Relaxed structures: Mg3ZnO4

One point defect at a time was put into Mg3ZnO4: Mg vacancy (site 1 of 2); Zn-on-Mg antisite (site 1 of 2); Zn interstitial. The perfect cell has 32 atoms. Its lattice was held, and the atoms relaxed.

Mg3ZnO4 (P-6m2), relaxed in PBE (VASP):
{"group": "P-6m2", "cell": {"a": 3.515, "c": 8.567}, "sites": [["Mg", "1c", "1/3", "2/3", 0], ["Mg", "2g", 0, 0, 0.2496], ["O", "1a", 0, 0, 0], ["O", "1b", 0, 0, 0.5], ["O", "2h", "1/3", "2/3", 0.246], ["Zn", "1d", "1/3", "2/3", 0.5]]}

A neutral Mg vacancy (site 1 of 2) in Mg3ZnO4 (P-6m2), 32-atom cell, spin-polarized, relaxed in PBE (VASP):
{"group": "P-6m2", "cell": {"a": 7.03, "c": 8.567}, "sites": [["Mg", "2h", "1/3", "2/3", 0.2515], ["Mg", "3j", 0.002, 0.501, 0], ["Mg", "6n", 0.3274, 0.1637, 0.2385], ["O", "1c", "1/3", "2/3", 0], ["O", "1d", "1/3", "2/3", 0.5], ["O", "2g", 0, 0, 0.2711], ["O", "3j", 0.3541, 0.1771, 0], ["O", "3k", 0.3355, 0.1677, 0.5], ["O", "6n", 0.0019, 0.501, 0.2502], ["Zn", "1b", 0, 0, 0.5], ["Zn", "3k", 0.5012, 0.0024, 0.5]]}

A neutral Zn-on-Mg antisite (site 1 of 2) in Mg3ZnO4 (P-6m2), 32-atom cell, relaxed in PBE (VASP):
{"group": "P-6m2", "cell": {"a": 7.03, "c": 8.567}, "sites": [["Mg", "2h", "1/3", "2/3", 0.2503], ["Mg", "3j", 0.0021, 0.5011, 0], ["Mg", "6n", 0.3331, 0.1666, 0.2496], ["O", "1c", "1/3", "2/3", 0], ["O", "1d", "1/3", "2/3", 0.5], ["O", "2g", 0, 0, 0.2517], ["O", "3j", 0.336, 0.168, 0], ["O", "3k", 0.335, 0.1675, 0.5], ["O", "6n", 0.0003, 0.5001, 0.2454], ["Zn", "1a", 0, 0, 0], ["Zn", "1b", 0, 0, 0.5], ["Zn", "3k", 0.5002, 0.0004, 0.5]]}

A neutral Zn interstitial in Mg3ZnO4 (P-6m2), 32-atom cell, relaxed in PBE (VASP):
33
Lattice="7.0304 0 0 -3.5152 6.0885 0 0 0 8.5675" pbc="T T T"
Mg 1.506 1.079 0.042
O -1.853 5.181 0.002
O 3.288 1.99 0.06
O -0.086 4.151 1.918
Mg 1.666 5.086 1.865
O 5.089 0.985 2.07
Mg -0.239 2.163 2.131
O 3.439 4.049 2.085
O 1.479 1.069 2.212
Mg 3.306 1.982 2.154
Mg -1.83 5.116 2.155
Zn 2.592 4.002 3.996
Zn 5.08 0.772 4.182
Zn 0.306 4.278 4.229
O -1.468 5.099 4.243
Zn 1.171 0.86 4.302
O 3.434 2.039 4.26
O -0.455 2.355 4.259
Zn 4.86 3.351 4.75
O 3.06 5.783 4.737
O 1.528 1.113 6.427
Mg -0.208 2.117 6.421
Mg 1.918 5.16 6.419
O 5.054 1.086 6.509
Mg 3.292 1.956 6.457
O 3.705 3.894 6.498
O -0.016 4.168 6.486
Mg -1.773 5.227 6.476
Mg 5.098 1.057 8.53
Mg -0.074 4.131 8.485
O 1.808 5.092 8.461
O -0.208 2.094 8.558
Mg 3.533 4.004 8.551
